Tetragonal Sr2TiBiO6 from first principles

This crystal was derived from Sr2TiNbO6 (P4/mmm; itself made from SrTiO3 by substitution) by replacing Nb by Bi.

Method
VASP relaxed the cell in PBEsol, with PBE PAW potentials (O, Ti_sv, Sr_sv, Bi_d), a 520 eV cutoff, Gaussian smearing of 0.1 eV. A copy was also relaxed with the machine-learned potential SevenNet-0.

Computing times, on virtual CPUs of a shared server
Method | k-points | One run
PBEsol (VASP) | 6×6×8 | not given
r2SCAN (GPAW) | 6×6×8 | 6 min on 8 CPUs
SevenNet-0 | n/a | under 1 s on 1 CPU
One run is the wall time to compute the 10-atom cell from scratch, at fixed geometry with those k-points, plus any analysis of its bands, orbitals and charges, which differs between methods.

A machine-learned potential finds that this structure, once disturbed, distorts and gains at least 93 meV per atom. The density of states is a broadened average over interpolated bands, and can be 20% or more from the value at the Fermi level itself.

Structure
The crystal is tetragonal, P4/mmm (No. 123), with a = 5.800 Å, c = 4.127 Å. Its sites are O 4k (0.235, 0.235, 1/2), 1a (0, 0, 0), 1c (1/2, 1/2, 0); Ti 1b (0, 0, 1/2); Sr 2f (0, 1/2, 0); Bi 1d (1/2, 1/2, 1/2).

Properties
Formation energy (eV/atom): PBEsol gives −2.469, SevenNet-0 gives −2.394
Volume per atom (Å³): PBEsol gives 13.88, SevenNet-0 gives 14.47
Bulk modulus (GPa): SevenNet-0 gives 137
Density of states at E_F (states/eV per atom): PBEsol gives 0.10

It has no band gap in PBEsol, and the states at the Fermi level are mainly O p and Bi s.

Stability
At 0 K, SevenNet-0 finds it unstable, with imaginary vibration at the zone centre (down to 290i cm⁻¹).